Crystal record: Hf2MnPt9 (P4/mmm)

Hf2MnPt9 was modelled from Zr2MnPt9 (P4/mmm) by replacing Zr by Hf.

The geometry is from r2SCAN (our DFT code, 500 eV cutoff) under symmetry constraints. Values from the hybrid HSE06 (our DFT code) and PBEsol (our DFT code) follow a separate relaxation.

Computing times, on virtual CPUs of a shared AMD EPYC server
Method | k-points | One run
r2SCAN (our DFT code) | 8×8×3 | 2.3 min on 1 CPU
PBEsol (our DFT code) | 8×8×3 | 89 s on 1 CPU
rSCAN (VASP) | 8×8×3 | not given
HSE06 (our DFT code) | 8×8×3 | 83 s on 16 CPUs
HISS (our DFT code) | 8×8×3 | 75 s on 16 CPUs
PBEsol+DMFT (w2dynamics) | 10×10×4 | not given
One run is the wall time to compute the 12-atom cell from scratch, at fixed geometry with those k-points, plus any analysis of its bands, orbitals and charges, which differs between methods. DMFT's k-points and times are for primitive cells, which can have fewer atoms, and one run covers its bands and all the iterations of its loop.

The formation energy's elemental references include antiferromagnetic fcc Mn. HSE06 tends to make a metal's bands too wide and its moments too large, so a GGA is often nearer to measurement. Bulk Hf2MnPt9 was computed with parallel spins. At its relaxed geometry under PBEsol, the lower of two antiparallel starts ends within 15 meV per magnetic atom, so the true order is left open.

The crystal is tetragonal (P4/mmm). Its primitive cell in JSON:
{"lattice_angstrom": [[3.9832, 0.0, 0.0], [0.0, 3.9832, 0.0], [0.0, 0.0, 11.8964]], "species": ["Mn", "Hf", "Hf", "Pt", "Pt", "Pt", "Pt", "Pt", "Pt", "Pt", "Pt", "Pt"], "fractional": [[0.0, 0.0, 0.0], [0.0, 0.0, 0.3277], [0.0, 0.0, 0.6723], [0.5, 0.5, 0.0], [0.0, 0.5, 0.5], [0.5, 0.0, 0.5], [0.5, 0.5, 0.3324], [0.5, 0.5, 0.6676], [0.0, 0.5, 0.1642], [0.0, 0.5, 0.8358], [0.5, 0.0, 0.1642], [0.5, 0.0, 0.8358]]}

Formation energy (eV/atom): r2SCAN gives −0.950, HSE06 gives −1.060, PBEsol gives −0.838
Spin moment per atom (μB): r2SCAN gives 0.41, HSE06 gives 0.48, PBEsol gives 0.37
Volume per atom (Å³): r2SCAN gives 15.73, HSE06 gives 15.71, PBEsol gives 15.42
Bulk modulus (GPa): r2SCAN gives 240, PBEsol gives 252

It has no band gap in r2SCAN, and the states at the Fermi level are mainly Pt d. It has none in HSE06 or HISS either. Dynamical mean-field theory (PBEsol+DMFT in w2dynamics; U = 6 eV and J = 0.76 eV on Mn d) describes the paramagnet at 600 K. Such results depend on U and J. The paramagnet is a metal whose carriers scatter off the localised d electrons of Mn, so no mass enhancement is given. It has unscreened d moments of up to 4.2 μB.

At 0 K, PBEsol finds no imaginary vibration at the zone centre.